Trigonal ScCeO3 from first principles

This crystal was built from LaCeO3 (P3m1; itself made from Ce2O3 by substitution) by replacing La by Sc.

How was it computed?
We optimised the atoms and lattice with plane-wave PBEsol in VASP, keeping the symmetry. For comparison we relaxed it with the machine-learned potential MACE-MPA-0.

Computing times, on virtual CPUs of a shared server
Method | k-points | One run
PBEsol (VASP) | 11×11×6 | 3.7 min on 1 CPU
MACE-MPA-0 | n/a | under 1 s on 1 CPU
One run is the wall time to compute the 5-atom cell from scratch, at fixed geometry with those k-points, plus any analysis of its bands, orbitals and charges, which differs between methods.

A machine-learned potential finds that this structure, once disturbed, distorts and gains at least 86 meV per atom. The density of states is a broadened average over interpolated bands, and can be 20% or more from the value at the Fermi level itself. The orbitals' densities at the program's own Fermi level add up to more than the PBEsol density of states. Two such values in three are over 10% too low, and some by half. PBEsol often misses the gap of magnetic compounds like this one. PBEsol: The 4f electrons are frozen in the core as in Lu3+, so there are no 4f levels or moments. The spins were started parallel, and another order may lie lower.

Where are the atoms?
The crystal is trigonal (P3m1). Its primitive cell in POSCAR format:
ScCeO3
1.0
3.6239 0 0
-1.812 3.1384 0
0 0 5.6997
O Sc Ce
3 1 1
Direct
0 0 0.3743
0.6667 0.3333 0.6839
0.3333 0.6667 0.0002
0 0 0.7279
0.6667 0.3333 0.2137

What is known of its stability?
At 0 K, MACE-MPA-0 finds it unstable against strain.

What does the calculation predict?
Property | Method and value
Formation energy (eV/atom) | PBEsol gives −3.379, MACE-MPA-0 gives −3.456
Spin moment per atom (μB) | PBEsol gives 0.20
Volume per atom (Å³) | PBEsol gives 12.96, MACE-MPA-0 gives 13.55
Density of states at E_F (states/eV per atom) | PBEsol gives 0.91

It has no band gap in PBEsol, and the states at the Fermi level are mainly Ce f.